Computed properties of CdMg5S4Te2 (P3m1)

CdMg5S4Te2 was built from CdZn5S4Te2 (P3m1; itself made from ZnS by substitution) by replacing Zn by Mg.

How was it computed?
The geometry is from r2SCAN (our DFT code, 500 eV cutoff) under symmetry constraints. Values from the hybrid HSE06 (VASP) and PBEsol (our DFT code) follow a separate relaxation.

Computing times, on virtual CPUs of a shared AMD EPYC server
Method | k-points | One run
r2SCAN (our DFT code) | 7×7×1 | 43 s on 1 CPU
PBEsol (our DFT code) | 7×7×1 | 22 s on 1 CPU
TASK (VASP) | 7×7×1 | not given
SCAN (VASP) | 7×7×1 | not given
r2SCANh (our DFT code) | 4×4×1 | 51 s on 2 CPUs
HSE06 (VASP) | 4×4×1 | not given
HSE06 (our DFT code) | 4×4×1 | 64 s on 1 CPU
One run is the wall time to compute the 12-atom cell from scratch, at fixed geometry with those k-points, plus any analysis of its bands, orbitals and charges, which differs between methods. Semilocal runs correct the energies, forces and stresses of r2SCANh (our DFT code), HSE06 (VASP) and HSE06 (our DFT code) for a coarse k-mesh, and a single run's time leaves them out.

Spin-orbit coupling is left out of the properties listed below, though the crystal holds Te. The formation energy's elemental references include the S8 molecule. The HSE06 k-mesh is coarse, which can put its gap about 0.1 eV off.

Where are the atoms?
The crystal is trigonal (P3m1). Its primitive cell in POSCAR format:
CdMg5S4Te2
1.0
4.2278 0 0
-2.1139 3.6614 0
0 0 20.5502
S Mg Cd Te
4 5 1 2
Direct
0.3333 0.6667 0.1109
0.6667 0.3333 0.6466
0.3333 0.6667 0.7974
0.6667 0.3333 0.9482
0.6667 0.3333 0.1418
0.3333 0.6667 0.3347
0.6667 0.3333 0.5275
0.3333 0.6667 0.6785
0.6667 0.3333 0.8287
0.3333 0.6667 0.9866
0.6667 0.3333 0.2783
0.3333 0.6667 0.4708

What does the calculation predict?
Property | Method and value
Band gap (eV) | r2SCAN gives 1.60, HSE06 gives 1.98, PBEsol gives 1.01
Formation energy (eV/atom) | r2SCAN gives −1.276, HSE06 gives −1.196, PBEsol gives −1.053
Volume per atom (Å³) | r2SCAN gives 26.51, HSE06 gives 26.45, PBEsol gives 26.14
Bulk modulus (GPa) | PBEsol gives 48

In r2SCAN the gap is direct; the valence edge is mainly Te p; the conduction edge is mainly Cd s and S s. TASK in the program VASP disagrees on the band gap, giving 2.62 eV.

What is known of its stability?
At 0 K, r2SCAN finds no imaginary vibration at the zone centre, though PBEsol finds a vibration that is very soft or unstable.